Relaxed structures: Rb2AgBiCl6

Hydrostatic pressure was applied to Rb2AgBiCl6. The atoms and the lattice relaxed at each pressure.

Rb2AgBiCl6 (P4/mmm), at 2 GPa, relaxed in PBE (VASP):
{"group": "P4/mmm", "cell": {"a": 5.326, "c": 10.849}, "sites": [["Ag", "1d", 0.5, 0.5, 0.5], ["Bi", "1c", 0.5, 0.5, 0], ["Cl", "2e", 0, 0.5, 0.5], ["Cl", "2f", 0, 0.5, 0], ["Cl", "2h", 0.5, 0.5, 0.2442], ["Rb", "2g", 0, 0, 0.3117]]}

Rb2AgBiCl6 (P4/mmm), at 4 GPa, relaxed in PBE (VASP):
{"group": "P4/mmm", "cell": {"a": 5.247, "c": 10.555}, "sites": [["Ag", "1d", 0.5, 0.5, 0.5], ["Bi", "1c", 0.5, 0.5, 0], ["Cl", "2e", 0, 0.5, 0.5], ["Cl", "2f", 0, 0.5, 0], ["Cl", "2h", 0.5, 0.5, 0.2484], ["Rb", "2g", 0, 0, 0.3065]]}

Rb2AgBiCl6 (P4/mmm), at 8 GPa, relaxed in PBE (VASP):
{"group": "P4/mmm", "cell": {"a": 5.122, "c": 10.206}, "sites": [["Ag", "1d", 0.5, 0.5, 0.5], ["Bi", "1c", 0.5, 0.5, 0], ["Cl", "2e", 0, 0.5, 0.5], ["Cl", "2f", 0, 0.5, 0], ["Cl", "2h", 0.5, 0.5, 0.2522], ["Rb", "2g", 0, 0, 0.2989]]}
